Relaxed structures: Ca2Cu2Sn

Films of Ca2Cu2Sn were cut with (010) or (100) faces. Each has the bulk's composition, and bare surfaces. Indices refer to the conventional cell of the ordered crystal (C2/c). The in-plane lattice was held at the bulk's, and all atoms relaxed.

Ca2Cu2Sn (C2/c), relaxed in r2SCAN+rVV10:
{"group": "C2/c", "cell": {"a": 9.761, "b": 5.598, "c": 8.134, "beta": 104.07}, "sites": [["Ca", "8f", 0.1502, 0.1447, 0.15], ["Cu", "8f", 0.1409, 0.3579, 0.4982], ["Sn", "4e", 0, 0.3464, 0.75]]}

The (010) surface of Ca2Cu2Sn (C2/c), 11.2 Å film, relaxed in r2SCAN+rVV10:
40
Lattice="8.1339 -0.0023 0 -2.3712 9.4684 0 0 0 22.5801" pbc="T T F"
Ca 0.812 1.417 6.503
Ca 0.884 8.05 6.503
Sn 0.848 4.734 6.581
Cu 3.016 3.297 6.717
Cu -1.32 6.17 6.717
Sn 6.1 -0.002 7.571
Ca 6.043 3.287 7.607
Ca 3.786 6.178 7.607
Cu 3.747 1.239 7.676
Cu -2.051 8.228 7.676
Cu 7.768 1.307 9.243
Cu 2.061 8.158 9.243
Sn 2.033 -0.001 9.35
Ca 2.033 3.317 9.361
Ca -0.337 6.15 9.361
Sn 4.915 4.732 10.408
Ca 4.93 1.421 10.482
Cu -0.825 3.374 10.467
Cu 2.521 6.093 10.467
Ca 4.9 8.044 10.482
Ca 0.863 1.422 12.098
Cu 3.242 3.373 12.114
Cu 6.588 6.092 12.114
Ca 0.833 8.045 12.098
Sn 0.848 4.734 12.172
Sn 6.1 -0.002 13.23
Ca 6.1 3.316 13.219
Ca 3.73 6.149 13.219
Cu 3.701 1.308 13.337
Cu -2.006 8.159 13.337
Cu 7.814 1.238 14.905
Cu 2.016 8.227 14.905
Sn 2.033 -0.001 15.009
Ca 1.976 3.288 14.973
Ca -0.281 6.179 14.973
Cu 7.083 3.296 15.863
Cu 2.747 6.169 15.863
Sn 4.915 4.732 15.999
Ca 4.879 1.416 16.077
Ca 4.951 8.049 16.077

The (100) surface of Ca2Cu2Sn (C2/c), 14.1 Å film, relaxed in r2SCAN:
30
Lattice="8.166 0 0 0 5.6278 0 0 0 25.2669" pbc="T T F"
Ca 6.152 1.955 6.431
Ca 2.069 3.673 6.431
Cu 0.86 0.812 6.837
Cu 4.943 4.816 6.837
Sn 3.265 0.911 7.816
Sn 7.348 4.716 7.816
Cu 5.647 0.786 9.192
Cu 1.564 4.842 9.192
Ca 0.336 2.036 9.321
Ca 4.419 3.591 9.321
Ca 3.248 0.797 11.206
Ca 7.331 4.831 11.206
Cu 6.117 1.995 11.277
Cu 2.034 3.633 11.277
Sn 0.336 1.982 12.633
Sn 4.419 3.645 12.633
Cu 2.722 1.995 13.99
Cu 6.805 3.633 13.99
Ca 5.591 0.797 14.061
Ca 1.508 4.831 14.061
Ca 0.337 2.036 15.946
Ca 4.42 3.591 15.946
Cu 3.192 0.786 16.075
Cu 7.275 4.842 16.075
Sn 5.574 0.911 17.451
Sn 1.491 4.716 17.451
Cu 7.979 0.812 18.43
Cu 3.896 4.816 18.43
Ca 2.687 1.955 18.836
Ca 6.77 3.673 18.836

The (100) surface of Ca2Cu2Sn (C2/c), 14.1 Å film, relaxed in PBEsol:
30
Lattice="8.084 0 0 0 5.5816 0 0 0 25.2669" pbc="T T F"
Ca 6.079 1.928 6.495
Ca 2.037 3.654 6.495
Cu 0.837 0.823 6.873
Cu 4.878 4.759 6.873
Sn 3.228 0.912 7.855
Sn 7.27 4.67 7.855
Cu 5.591 0.781 9.221
Cu 1.549 4.8 9.221
Ca 0.331 2.018 9.352
Ca 4.373 3.564 9.352
Ca 3.215 0.792 11.217
Ca 7.257 4.79 11.217
Cu 6.056 1.984 11.3
Cu 2.014 3.598 11.3
Sn 0.333 1.959 12.633
Sn 4.375 3.622 12.633
Cu 2.694 1.984 13.967
Cu 6.736 3.598 13.967
Ca 5.535 0.792 14.05
Ca 1.493 4.79 14.05
Ca 0.335 2.018 15.915
Ca 4.377 3.564 15.915
Cu 3.159 0.781 16.046
Cu 7.201 4.8 16.046
Sn 5.522 0.912 17.412
Sn 1.48 4.67 17.412
Cu 7.913 0.823 18.394
Cu 3.871 4.759 18.394
Ca 2.671 1.928 18.772
Ca 6.713 3.654 18.772

The (100) surface of Ca2Cu2Sn (C2/c), 14.1 Å film, relaxed in r2SCAN+rVV10:
30
Lattice="8.1339 0 0 0 5.5983 0 0 0 25.2669" pbc="T T F"
Ca 6.128 1.942 6.439
Ca 2.061 3.656 6.439
Cu 0.856 0.806 6.859
Cu 4.923 4.792 6.859
Sn 3.252 0.914 7.841
Sn 7.319 4.684 7.841
Cu 5.627 0.782 9.205
Cu 1.56 4.817 9.205
Ca 0.336 2.021 9.336
Ca 4.403 3.577 9.336
Ca 3.235 0.796 11.214
Ca 7.302 4.802 11.214
Cu 6.093 1.986 11.286
Cu 2.026 3.612 11.286
Sn 0.335 1.966 12.633
Sn 4.402 3.633 12.633
Cu 2.711 1.986 13.981
Cu 6.778 3.612 13.981
Ca 5.569 0.796 14.053
Ca 1.502 4.802 14.053
Ca 0.334 2.021 15.931
Ca 4.401 3.577 15.931
Cu 3.177 0.782 16.062
Cu 7.244 4.817 16.062
Sn 5.552 0.914 17.425
Sn 1.485 4.684 17.425
Cu 7.948 0.806 18.408
Cu 3.881 4.792 18.408
Ca 2.676 1.942 18.828
Ca 6.743 3.656 18.828
